Trigonal PdCuO2 from first principles

This crystal was derived from PdCoO2 (R-3m) by replacing Co by Cu.

How was it computed?
We optimised the atoms and lattice with plane-wave r2SCAN in VASP, keeping the symmetry. We then ran RPA@r2SCAN (VASP) on the result. For comparison we relaxed it with PBEsol (VASP) and the machine-learned potential PET-OMat-S.

Computing times, on virtual CPUs of a shared Intel Xeon server
Method | k-points | One run
r2SCAN (VASP) | 15×15×15 | not given
PBEsol (VASP) | 15×15×15 | not given
RPA@r2SCAN (VASP) | n/a | not given
PET-OMat-S | n/a | under 1 s on 1 CPU
PBEsol+DMFT (w2dynamics) | 18×18×18 | 14 min on 8 CPUs
One run is the wall time to compute the 4-atom cell from scratch, at fixed geometry with those k-points, plus any analysis of its bands, orbitals and charges, which differs between methods. The RPA's time for a cell covers about twenty starts of its program, on the primitive cell and several k-meshes, which count as one run. DMFT's k-points and times are for primitive cells, which can have fewer atoms, and one run covers its bands and all the iterations of its loop.

The RPA's numerical error is about 5 meV per atom in a crystal with a clear gap and 15 in one without (40 in a magnetic metal), or at times three times that, so it doesn't resolve smaller differences. The Fermi velocity is from interpolated bands, which at times puts it 10 to 20% too low. The density of states is a broadened average over interpolated bands, and can be 20% or more from the value at the Fermi level itself.

Where are the atoms?
The crystal is trigonal (R-3m). Its primitive cell in fractional coordinates:
a, b, c = 2.929, 2.929, 6.203 Å; α, β, γ = 103.66°, 103.66°, 60°
O 0.391 0.391 0.1731
O 0.609 0.609 0.8269
Cu 0 0 0
Pd 0.5 0.5 0.5

What does the calculation predict?
Property | Method and value
Formation energy (eV/atom) | r2SCAN gives −0.569, PBEsol gives −0.503, RPA@r2SCAN gives −0.435
Volume per atom (Å³) | r2SCAN gives 11.09, PBEsol gives 10.93, PET-OMat-S gives 11.43
Bulk modulus (GPa) | PET-OMat-S gives 152
Density of states at E_F (states/eV per atom) | r2SCAN gives 0.79, PBEsol gives 0.80
Mean Fermi velocity (10⁵ m/s) | r2SCAN gives 3.0, PBEsol gives 3.0

It has no band gap in r2SCAN, and the states at the Fermi level are mainly Cu d, O p and Pd d. The hybrid HSE06 in the program VASP has no result, as it failed a test of convergence. Dynamical mean-field theory (PBEsol+DMFT in w2dynamics; U = 9.4 eV and J = 0.98 eV on Cu d; U = 5.2 eV and J = 0.7 eV on Pd d; a static U of 8 eV on O p) describes the paramagnet at 600 K. Such results depend on U and J, and some true Mott insulators stay metals. The paramagnet is a metal whose quasiparticles are damped, so its mass enhancement is rough. It has a mass enhancement of 2.2 and no large unscreened d moment.

What is known of its stability?
At 0 K, PET-OMat-S finds no imaginary vibration in a supercell of 16 atoms.